HfW2VC4 (P4/mmm)

This crystal was built from HfTa2VC4 (P4/mmm; itself made from TaC by substitution) by replacing Ta by W.

We optimised the atoms and lattice with plane-wave r2SCAN in our DFT code, keeping the symmetry. We then ran the hybrid HSE06 (our DFT code) on the result. For comparison we relaxed it with PBEsol (our DFT code) and the machine-learned potential PET-MAD-S 1.6.

Computing times, on virtual CPUs of a shared Intel Xeon server
Method | k-points | One run
r2SCAN (our DFT code) | 9×9×9 | 72 s on 1 CPU
r2SCAN (VASP) | 9×9×9 | not given
PBEsol (our DFT code) | 9×9×9 | 45 s on 1 CPU
TM (VASP) | 9×9×9 | not given
r2SCAN+SOC (our DFT code) | 9×9×9 | 2.4 min on 1 CPU
HSE06 (our DFT code) | 7×7×7 | 77 s on 4 CPUs
HISS (our DFT code) | 7×7×7 | 75 s on 4 CPUs
PET-MAD-S 1.6 | n/a | under 1 s on 1 CPU
PBEsol+DMFT (w2dynamics) | 12×10×10 | not given
One run is the wall time to compute the 8-atom cell from scratch, at fixed geometry with those k-points, plus any analysis of its bands, orbitals and charges, which differs between methods. DMFT's k-points and times are for primitive cells, which can have fewer atoms, and one run covers its bands and all the iterations of its loop.

The formation energy's elemental references include diamond-cubic C. HSE06 tends to make a metal's bands too wide and its moments too large, so a GGA is often nearer to measurement. The density of states is a broadened average over interpolated bands, and can be 20% or more from the value at the Fermi level itself.

Property | r2SCAN | HSE06 | PBEsol | PET-MAD-S 1.6
Formation energy (eV/atom) | −0.306 | n/a | −0.286 | −0.296
Volume per atom (Å³) | 10.51 | n/a | 10.33 | 10.45
Bulk modulus (GPa) | n/a | n/a | 335 | 293
Density of states at E_F (states/eV per atom) | 0.44 | 0.34 | 0.44 | n/a
Shear modulus (GPa) | n/a | n/a | 216 | 144
Debye temperature from elasticity (K) | n/a | n/a | 618 | 509
Highest phonon at Γ (cm⁻¹) | n/a | n/a | 746 | 731

It has no band gap in r2SCAN, and the states at the Fermi level are mainly V d and W d. It has none in HSE06 or HISS either. Dynamical mean-field theory (PBEsol+DMFT in w2dynamics; U = 4.9 eV and J = 0.64 eV on V d) describes the paramagnet at 600 K. Such results depend on U and J. The paramagnet is a Fermi liquid. It has a mass enhancement of 1.2 and no large unscreened d moment.

At 0 K, PBEsol finds an imaginary vibration in a supercell of 216 atoms, which may only come from too few k-points.

The crystal is tetragonal (P4/mmm). Its primitive cell in extended XYZ format, in Å:
8
Lattice="4.3846 0 0 0 4.3846 0 0 0 4.3725" pbc="T T T"
C 2.192 0 2.186
C 2.192 2.192 0
C 0 2.192 2.186
C 0 0 0
V 2.192 2.192 2.186
Hf 0 0 2.186
W 0 2.192 0
W 2.192 0 0